Relaxed structures: CdZn2S2Se

The amount of P in CdZn2S2Se was varied, by putting it in place of one S atom (site 4 of 4) in cells of 36, 24 and 12 atoms. In each cell the atoms and the lattice relaxed.

CdZn2S2Se (Cm), relaxed in PBE (VASP):
{"group": "Cm", "cell": {"a": 15.003, "b": 4.008, "c": 9.623, "beta": 105.87}, "sites": [["Cd", "2a", 0.045, 0.5, 0.1041], ["Cd", "2a", 0.2232, 0, 0.4596], ["S", "2a", 0.0891, 0, 0.5761], ["S", "2a", 0.3303, 0.5, 0.5218], ["S", "2a", 0.4251, 0, 0.2481], ["S", "2a", 0.4818, 0, 0.8304], ["Se", "2a", 0.1604, 0, 0.1762], ["Se", "2a", 0.2669, 0.5, 0.8953], ["Zn", "2a", 0.1053, 0.5, 0.7196], ["Zn", "2a", 0.2854, 0, 0.0554], ["Zn", "2a", 0.3939, 0.5, 0.7707], ["Zn", "2a", 0.4436, 0.5, 0.3927]]}

P substituting for S (site 4 of 4) in CdZn2S2Se (Cm), 8.33% P, spin-polarized, relaxed in PBE (VASP):
36
Lattice="-7.5374 -5.9804 0.0322 7.5374 -5.9804 -0.0322 -2.6424 0 9.277" pbc="T T T"
Se 3.257 -7.974 0.939
Se -4.303 -5.976 1.001
Se 3.235 -3.992 0.969
S -0.184 -9.967 1.564
S -0.184 -5.981 1.564
S -0.172 -1.993 1.566
Zn 1.031 -7.974 2.13
Zn 0.989 -3.992 2.128
Zn -6.549 -5.975 2.16
Zn -2.323 -9.954 2.616
Zn -2.323 -5.993 2.616
Zn -2.319 -1.993 2.609
S 5.102 -5.972 3.906
S -2.436 -3.996 3.938
S -2.492 -7.974 3.952
P 1.269 -7.974 4.429
S 1.299 -3.999 4.435
S -6.239 -5.968 4.467
Cd -4.796 -7.974 5.028
Cd 2.766 -6.04 4.952
Cd -4.772 -3.928 4.984
Zn -0.718 -7.974 5.619
Zn -0.743 -3.993 5.638
Zn -8.28 -5.974 5.67
S -0.882 -9.976 6.993
S -0.882 -5.972 6.993
S -0.867 -1.993 6.982
Se 2.927 -5.97 7.601
Se -4.611 -3.997 7.633
Se -4.621 -7.974 7.66
Cd -3.045 -9.965 8.316
Cd -3.045 -5.982 8.316
Cd -3.059 -1.993 8.31
Zn 0.735 -5.976 8.739
Zn -6.815 -7.974 8.797
Zn -6.802 -3.991 8.771

P substituting for S (site 4 of 4) in CdZn2S2Se (Cm), 12.5% P, relaxed in PBE (VASP):
24
Lattice="-7.5535 1.9753 0.0335 0.0073 7.9286 0.0117 2.6428 -3.9754 -9.3114" pbc="T T T"
Se -1.649 -1.998 -8.319
Se -1.66 1.965 -8.296
S -5.092 -0.013 -7.705
S -5.092 3.942 -7.719
Zn -3.912 1.967 -7.14
Zn -3.88 5.918 -7.127
Zn 0.319 -1.998 -6.683
Zn 0.329 1.983 -6.684
S 0.212 -0.001 -5.345
S 0.178 3.948 -5.336
S -3.595 1.966 -4.825
P -3.641 5.949 -4.829
Cd -2.121 -0.071 -4.292
Cd -2.143 4.007 -4.295
Zn -5.644 1.966 -3.613
Zn -5.618 5.94 -3.62
S -5.78 3.945 -2.249
S -5.795 7.927 -2.237
Se -1.992 0.027 -1.646
Se -1.982 3.951 -1.648
Cd -0.386 1.981 -0.953
Cd -0.43 5.955 -0.966
Zn -4.167 3.961 -0.495
Zn -4.176 7.924 -0.49

P substituting for S (site 4 of 4) in CdZn2S2Se (Cm), 25% P, relaxed in PBE (VASP):
12
Lattice="0 -3.918 0 -7.6039 1.959 0.0388 2.6734 0 -9.3482" pbc="T T T"
Se -1.654 -1.959 -8.333
S -5.138 0 -7.758
Zn -3.92 -1.959 -7.178
Zn 0.328 -1.959 -6.711
S 0.211 0 -5.348
P -3.663 -1.959 -4.868
Cd -2.117 0 -4.316
Zn -5.644 -1.959 -3.618
S -5.833 0 -2.231
Se -2.011 0 -1.661
Cd -0.412 -1.959 -0.979
Zn -4.199 0 -0.498
